Relaxed structures: InSb2Se

Sheets with different numbers of (0001) layers were taken from layered InSb2Se, stacked as in the bulk. Indices refer to the conventional cell of the ordered crystal (R3m). Each sheet stands free in vacuum, and its atoms and in-plane lattice relaxed.

InSb2Se (R3m), relaxed in rVV10:
{"group": "R3m", "cell": {"a": 4.236, "c": 23.378}, "sites": [["In", "3a", 0, 0, 0.0006], ["Sb", "3a", 0, 0, 0.2333], ["Sb", "3a", 0, 0, 0.4962], ["Se", "3a", 0, 0, 0.7266]]}

A sheet of InSb2Se (R3m), 1 layer, relaxed in r2SCAN+D3(BJ):
4
Lattice="4.0521 0 0 -2.026 3.5092 0 0 0 18.3888" pbc="T T F"
Sb 2.026 1.17 6.532
Sb 0 0 8.196
In 0 2.339 10.516
Se 2.026 1.17 11.792

A sheet of InSb2Se (R3m), 1 layer, relaxed in rVV10:
4
Lattice="4.1392 0 0 -2.0696 3.5847 0 0 0 18.3888" pbc="T T F"
Sb 2.07 1.195 6.457
Sb 0 0 8.141
In 0 2.39 10.564
Se 2.07 1.195 11.873

A sheet of InSb2Se (R3m), 2 layers, relaxed in r2SCAN+D3(BJ):
8
Lattice="4.0723 0 0 -2.0361 3.5267 0 0 0 26.181" pbc="T T F"
Sb 2.036 1.176 6.498
Sb 0 0 8.154
In 0 2.351 10.433
Se 2.036 1.176 11.787
Sb 0 0 14.378
Sb 0 2.351 16.033
In 2.036 1.176 18.343
Se 0 0 19.615

A sheet of InSb2Se (R3m), 2 layers, relaxed in rVV10:
8
Lattice="4.184 0 0 -2.092 3.6234 0 0 0 26.181" pbc="T T F"
Sb 2.092 1.208 6.428
Sb 0 0 8.088
In 0 2.416 10.481
Se 2.092 1.208 11.901
Sb 0 0 14.313
Sb 0 2.416 15.984
In 2.092 1.208 18.375
Se 0 0 19.671

A sheet of InSb2Se (R3m), 3 layers, relaxed in r2SCAN+D3(BJ):
12
Lattice="4.0788 0 0 -2.0394 3.5323 0 0 0 33.9732" pbc="T T F"
Sb 2.039 1.177 6.415
Sb 0 0 8.068
In 0 2.355 10.345
Se 2.039 1.177 11.683
Sb 0 0 14.345
Sb 0 2.355 15.998
In 2.039 1.177 18.271
Se 0 0 19.61
Sb 0 2.355 22.259
Sb 2.039 1.177 23.91
In 0 0 26.221
Se 0 2.355 27.488

A sheet of InSb2Se (R3m), 3 layers, relaxed in rVV10:
12
Lattice="4.2034 0 0 -2.1017 3.6402 0 0 0 33.9732" pbc="T T F"
Sb 2.102 1.213 6.424
Sb 0 0 8.077
In 0 2.427 10.466
Se 2.102 1.213 11.872
Sb 0 0 14.287
Sb 0 2.427 15.947
In 2.102 1.213 18.319
Se 0 0 19.727
Sb 0 2.427 22.112
Sb 2.102 1.213 23.777
In 0 0 26.161
Se 0 2.427 27.446
